Monoclinic Sr8TeSe5 from first principles

This crystal was built from Sr4Te3 (R-3m) by replacing 83.3% of the Te by Se in an ordered pattern.

The DFT code relaxed the cell in r2SCAN, with the DFT code's soft PAW datasets, plane waves to 500 eV, Gaussian smearing of 0.1 eV. That geometry also served for the hybrid HSE06. A copy was also relaxed with PBEsol.

Computing times, on virtual CPUs of a shared AMD EPYC server
Method | k-points | One run
r2SCAN | 7×4×7 | 2.6 min on 2 CPUs
PBEsol | 7×4×7 | 2.3 min on 2 CPUs
HSE06 | 7×4×7 | 77 s on 16 CPUs
One run is the wall time to compute the 14-atom cell from scratch, at fixed geometry with those k-points, plus any analysis of its bands, orbitals and charges, which differs between methods.

HSE06 tends to make a metal's bands too wide and its moments too large, so a GGA is often nearer to measurement. The density of states is a broadened average over interpolated bands, and can be 20% or more from the value at the Fermi level itself.

The crystal is monoclinic (C2/m). Its primitive cell in POSCAR format:
Sr8TeSe5
1.0
-3.8588 -2.2279 0
3.8586 -6.6834 -0.0012
-2.5736 0.0019 14.63
Sr Se Te
8 5 1
Direct
0.8102 0.0666 0.3797
0.3115 0.5595 0.377
0.1898 0.9334 0.6203
0.6885 0.4405 0.623
0.9336 0.6975 0.1329
0.4359 0.1793 0.1281
0.0664 0.3025 0.8671
0.5641 0.8207 0.8719
0 0 0
0.6284 0.1223 0.7431
0.1266 0.626 0.7468
0.3716 0.8777 0.2569
0.8734 0.374 0.2532
0.5 0.5 0

At 0 K, the machine-learned potential PET-OMAD-S finds no imaginary vibration in a supercell of 28 atoms. Its r2SCAN energy of mixing from Sr4Te3 and Sr4Se3 in the R-3m structure is +11 meV/atom.

Formation energy (eV/atom): r2SCAN gives −1.937, PBEsol gives −1.681
Volume per atom (Å³): r2SCAN gives 35.93, PBEsol gives 34.45
Density of states within 0.4 eV of E_F (states/eV per atom): r2SCAN gives 0.23, HSE06 gives 0.17, PBEsol gives 0.30

It has no band gap in r2SCAN, and the states at the Fermi level are mainly Sr d and Sr s. It has none in HSE06 either.